Tetragonal In4AlP5 from first principles

The starting structure is that of InP (F-43m), with 1/5 of the In replaced by Al in one ordered arrangement.

How was it computed?
We optimised the atoms and lattice with plane-wave PBE in Quantum ESPRESSO, keeping the symmetry. We then ran the hybrid HSE06@PBE (GPAW) on the result. For comparison we relaxed it with the machine-learned potential PET-OMAD-S.

Computing times, on virtual CPUs of a shared server
Method | k-points | One run
PBE (Quantum ESPRESSO) | 5×5×5 | 2.8 min on 6 CPUs
HSE06@PBE (GPAW) | 3×3×3 | not given
PET-OMAD-S | n/a | under 1 s on 1 CPU
One run is the wall time to compute the 10-atom cell from scratch, at fixed geometry with those k-points, plus any analysis of its bands, orbitals and charges, which differs between methods.

The formation energy's elemental references include orthorhombic P.

Where are the atoms?
data_In4AlP5
_symmetry_space_group_name_H-M 'I-4'
_symmetry_Int_Tables_number 82
_cell_length_a 9.267
_cell_length_b 9.267
_cell_length_c 5.866
_cell_angle_alpha 90
_cell_angle_beta 90
_cell_angle_gamma 90
loop_
_atom_site_label
_atom_site_fract_x
_atom_site_fract_y
_atom_site_fract_z
Al1 0 0 0.5
P1 0.1903 0.0935 0.2666
P2 0 0.5 0.25
In1 0.1011 0.2961 0.0004

Al has 4 P at 2.39 Å; In has 4 P at 2.57 to 2.58 Å.

What does the calculation predict?
Band gap (eV): PBE gives 0.92, HSE06@PBE gives 1.59
Formation energy (eV/atom): PBE gives −0.316, PET-OMAD-S gives −0.275
Volume per atom (Å³): PBE gives 25.19, PET-OMAD-S gives 24.29
Bulk modulus (GPa): PET-OMAD-S gives 68
Harmonic-mean electron mass (m_e): PBE gives 0.074
Harmonic-mean hole mass (m_e): PBE gives 0.17
Shear modulus (GPa): PET-OMAD-S gives 32
Highest TO phonon at Γ (cm⁻¹): PBE gives 395, PET-OMAD-S gives 402

In PBE the gap is direct; the valence edge is mainly P p; the conduction edge is mainly In s and P s.

What is known of its stability?
At 0 K, PBE finds no imaginary vibration at the zone centre.